Relaxed structures: In7AsSb6

In In7AsSb6, every In atom was replaced by Al or Ga. Each began in the structure of In7AsSb6, and the atoms and the lattice relaxed within its symmetry.

In7AsSb6 (I-4m2), relaxed in PBEsol:
{"group": "I-4m2", "cell": {"a": 4.578, "c": 44.996}, "sites": [["As", "2c", 0, 0.5, 0.25], ["In", "2a", 0, 0, 0], ["In", "4e", 0, 0, 0.1457], ["In", "4e", 0, 0, 0.2816], ["In", "4e", 0, 0, 0.4271], ["Sb", "4f", 0, 0.5, 0.1093], ["Sb", "4f", 0, 0.5, 0.5364], ["Sb", "4f", 0, 0.5, 0.682]]}

In7AsSb6 (I-4m2), relaxed in HSE06:
{"group": "I-4m2", "cell": {"a": 4.586, "c": 45.348}, "sites": [["As", "2c", 0, 0.5, 0.25], ["In", "2a", 0, 0, 0], ["In", "4e", 0, 0, 0.1456], ["In", "4e", 0, 0, 0.2818], ["In", "4e", 0, 0, 0.4272], ["Sb", "4f", 0, 0.5, 0.1092], ["Sb", "4f", 0, 0.5, 0.5364], ["Sb", "4f", 0, 0.5, 0.6819]]}

Al7AsSb6 (I-4m2), relaxed in r2SCAN:
{"group": "I-4m2", "cell": {"a": 4.322, "c": 42.668}, "sites": [["Al", "2a", 0, 0, 0], ["Al", "4e", 0, 0, 0.1461], ["Al", "4e", 0, 0, 0.2811], ["Al", "4e", 0, 0, 0.4269], ["As", "2c", 0, 0.5, 0.25], ["Sb", "4f", 0, 0.5, 0.1096], ["Sb", "4f", 0, 0.5, 0.5365], ["Sb", "4f", 0, 0.5, 0.6825]]}

Al7AsSb6 (I-4m2), relaxed in PBEsol:
{"group": "I-4m2", "cell": {"a": 4.311, "c": 42.5}, "sites": [["Al", "2a", 0, 0, 0], ["Al", "4e", 0, 0, 0.1461], ["Al", "4e", 0, 0, 0.281], ["Al", "4e", 0, 0, 0.4269], ["As", "2c", 0, 0.5, 0.25], ["Sb", "4f", 0, 0.5, 0.1096], ["Sb", "4f", 0, 0.5, 0.5365], ["Sb", "4f", 0, 0.5, 0.6826]]}

Ga7AsSb6 (I-4m2), relaxed in PBEsol:
{"group": "I-4m2", "cell": {"a": 4.287, "c": 42.157}, "sites": [["As", "2c", 0, 0.5, 0.25], ["Ga", "2a", 0, 0, 0], ["Ga", "4e", 0, 0, 0.1457], ["Ga", "4e", 0, 0, 0.2816], ["Ga", "4e", 0, 0, 0.4271], ["Sb", "4f", 0, 0.5, 0.1093], ["Sb", "4f", 0, 0.5, 0.5364], ["Sb", "4f", 0, 0.5, 0.682]]}

Ga7AsSb6 (I-4m2), relaxed in HSE06:
{"group": "I-4m2", "cell": {"a": 4.297, "c": 42.512}, "sites": [["As", "2c", 0, 0.5, 0.25], ["Ga", "2a", 0, 0, 0], ["Ga", "4e", 0, 0, 0.1456], ["Ga", "4e", 0, 0, 0.2817], ["Ga", "4e", 0, 0, 0.4272], ["Sb", "4f", 0, 0.5, 0.1092], ["Sb", "4f", 0, 0.5, 0.5364], ["Sb", "4f", 0, 0.5, 0.6819]]}

Ga7AsSb6 (I-4m2), held on the lattice of In7AsSb6, relaxed in r2SCAN:
{"group": "I-4m2", "cell": {"a": 4.599, "c": 45.31}, "sites": [["As", "2c", 0, 0.5, 0.25], ["Ga", "2a", 0, 0, 0], ["Ga", "4e", 0, 0, 0.1454], ["Ga", "4e", 0, 0, 0.2821], ["Ga", "4e", 0, 0, 0.4273], ["Sb", "4f", 0, 0.5, 0.1091], ["Sb", "4f", 0, 0.5, 0.5364], ["Sb", "4f", 0, 0.5, 0.6817]]}

Ga7AsSb6 (I-4m2), held on the lattice of In7AsSb6, relaxed in PBEsol:
{"group": "I-4m2", "cell": {"a": 4.577, "c": 44.999}, "sites": [["As", "2c", 0, 0.5, 0.25], ["Ga", "2a", 0, 0, 0], ["Ga", "4e", 0, 0, 0.1455], ["Ga", "4e", 0, 0, 0.2821], ["Ga", "4e", 0, 0, 0.4273], ["Sb", "4f", 0, 0.5, 0.1091], ["Sb", "4f", 0, 0.5, 0.5364], ["Sb", "4f", 0, 0.5, 0.6817]]}

Ga7AsSb6 (I-4m2), held on the lattice of In7AsSb6, relaxed in HSE06:
{"group": "I-4m2", "cell": {"a": 4.587, "c": 45.331}, "sites": [["As", "2c", 0, 0.5, 0.25], ["Ga", "2a", 0, 0, 0], ["Ga", "4e", 0, 0, 0.1453], ["Ga", "4e", 0, 0, 0.2822], ["Ga", "4e", 0, 0, 0.4273], ["Sb", "4f", 0, 0.5, 0.109], ["Sb", "4f", 0, 0.5, 0.5363], ["Sb", "4f", 0, 0.5, 0.6816]]}
